YSc2In3N6 (C2)

This crystal was modelled from YSc2Al3N6 (C2; itself made from ScN by substitution) by replacing Al by In.

How was it computed?
PBEsol: plane-wave DFT (VASP), gave the structure
HSE06: hybrid DFT (VASP), at the PBEsol geometry
PET-OMat-S: machine-learned potential, relaxed for itself

Computing times, on virtual CPUs of a shared server
Method | k-points | One run
PBEsol (VASP) | 6×6×5 | 3.4 min on 2 CPUs
rSCAN (VASP) | 6×6×5 | 5.7 min on 4 CPUs
HSE06 (VASP) | 3×3×3 | 6.4 min on 12 CPUs
PET-OMat-S | n/a | under 1 s on 1 CPU
One run is the wall time to compute the 12-atom cell from scratch, at fixed geometry with those k-points, plus any analysis of its bands, orbitals and charges, which differs between methods.

The HSE06 k-mesh misses a band edge, which was reached by a step of 0.10 eV along the PBEsol bands.

Where are the atoms?
{"space_group": "C2 (No. 5)", "abc_angstrom": [5.709, 9.771, 5.679], "angles": [90, 109.61, 90], "sites": [["N", "4c", 0.2382, 0.1626, 0.2536], ["N", "4c", 0.2351, 0.0024, 0.7525], ["N", "4c", 0.2465, 0.3344, 0.7487], ["In", "2a", 0, 0.334, 0], ["In", "2b", 0, 0.4973, 0.5], ["In", "2b", 0, 0.8338, 0.5], ["Sc", "2a", 0, 0.0025, 0], ["Sc", "2b", 0, 0.1663, 0.5], ["Y", "2a", 0, 0.6673, 0]]}

What does the calculation predict?
Property | Method and value
Band gap (eV) | PBEsol gives 1.62, HSE06 gives 2.71
Formation energy (eV/atom) | PBEsol gives −0.898, PET-OMat-S gives −0.788
Volume per atom (Å³) | PBEsol gives 12.43, PET-OMat-S gives 12.84
Bulk modulus (GPa) | PET-OMat-S gives 164
Harmonic-mean electron mass (m_e) | PBEsol gives 0.197

In PBEsol the valence edge is mainly N p; the conduction edge is mainly In s and N s.

What is known of its stability?
At 0 K, PET-OMat-S finds no imaginary vibration at the zone centre.